Relaxed structures: PbSnMgTe3

The Mg and Pb atoms of PbSnMgTe3 were arranged in different patterns on the sites that they share. All patterns used one cell of 12 atoms with 4 of these sites, and the atoms and the lattice relaxed.

PbSnMgTe3 (C2), relaxed in HSE06 (VASP):
{"group": "C2", "cell": {"a": 7.73, "b": 13.306, "c": 4.422, "beta": 124.87}, "sites": [["Mg", "2b", 0, 0.8352, 0.5], ["Pb", "2b", 0, 0.5024, 0.5], ["Sn", "2b", 0, 0.1672, 0.5], ["Te", "2a", 0, 0.328, 0], ["Te", "2a", 0, 0.6827, 0], ["Te", "2a", 0, 0.9845, 0]]}

PbSnMgTe3 (C2), relaxed in PBEsol (VASP):
{"group": "C2", "cell": {"a": 7.668, "b": 13.159, "c": 4.402, "beta": 124.97}, "sites": [["Mg", "2b", 0, 0.8346, 0.5], ["Pb", "2b", 0, 0.5023, 0.5], ["Sn", "2b", 0, 0.1656, 0.5], ["Te", "2a", 0, 0.3285, 0], ["Te", "2a", 0, 0.6822, 0], ["Te", "2a", 0, 0.9868, 0]]}

PbSnMgTe3 (C2), relaxed in r2SCAN (VASP):
{"group": "C2", "cell": {"a": 7.755, "b": 13.36, "c": 4.433, "beta": 124.83}, "sites": [["Mg", "2b", 0, 0.8351, 0.5], ["Pb", "2b", 0, 0.5026, 0.5], ["Sn", "2b", 0, 0.1671, 0.5], ["Te", "2a", 0, 0.328, 0], ["Te", "2a", 0, 0.6826, 0], ["Te", "2a", 0, 0.9846, 0]]}
